Monoclinic KCrBi2O7 from first principles

KCrBi2O7 was derived from KCrAs2O7 (C2; itself made from KCrP2S7 by substitution) by replacing As by Bi.

The geometry is from PBEsol (VASP, 520 eV cutoff) under symmetry constraints.

Computing times, on virtual CPUs of a shared server
Method | k-points | One run
PBEsol (VASP) | 6×6×5 | 2.6 min on 6 CPUs
r2SCAN (VASP) | 6×6×5 | 6.5 min on 4 CPUs
One run is the wall time to compute the 11-atom cell from scratch, at fixed geometry with those k-points, plus any analysis of its bands, orbitals and charges, which differs between methods.

An atom moved by 1.2 Å as the cell relaxed, so its bonds may not be those that it was built with. The cell's proportions changed by 34% as it relaxed. A machine-learned potential finds that this structure, once disturbed, distorts and gains at least 65 meV per atom. The density of states is a broadened average over interpolated bands, and can be 20% or more from the value at the Fermi level itself. The orbitals' densities at the program's own Fermi level add up to more than the PBEsol density of states. Two such values in three are over 10% too low, and some by half. The properties listed below are for a state with no moment on Cr.

The crystal is monoclinic (C2). Its primitive cell in extended XYZ format, in Å:
11
Lattice="-5.8766 -0.8321 -0.0154 -0.191 -5.9322 -0.0154 -1.7101 -1.9064 5.5486" pbc="T T T"
O -0.288 -5.845 -0.015
O -5.551 -3.859 4.338
O -1.997 -2.123 0.682
O -5.883 -6.456 4.835
O -2.449 -4.673 1.164
O -3.397 -5.73 4.354
O -4.543 -2.734 1.18
K -1.108 -6.83 2.759
Cr -2.792 -3.599 -0.015
Bi -1.673 -3.898 5.051
Bi -4.084 -6.586 0.467

Property | PBEsol
Formation energy (eV/atom) | −1.288
Volume per atom (Å³) | 17.53
Density of states within 0.4 eV of E_F (states/eV per atom) | 0.42

It has no band gap in PBEsol, and the states at the Fermi level are mainly O p. Local-orbital PBE in the program CP2K has no result, as its relaxation didn't settle in 14 steps. The machine-learned potential PET-OMat-S has no result, as it relaxes the crystal to another structure.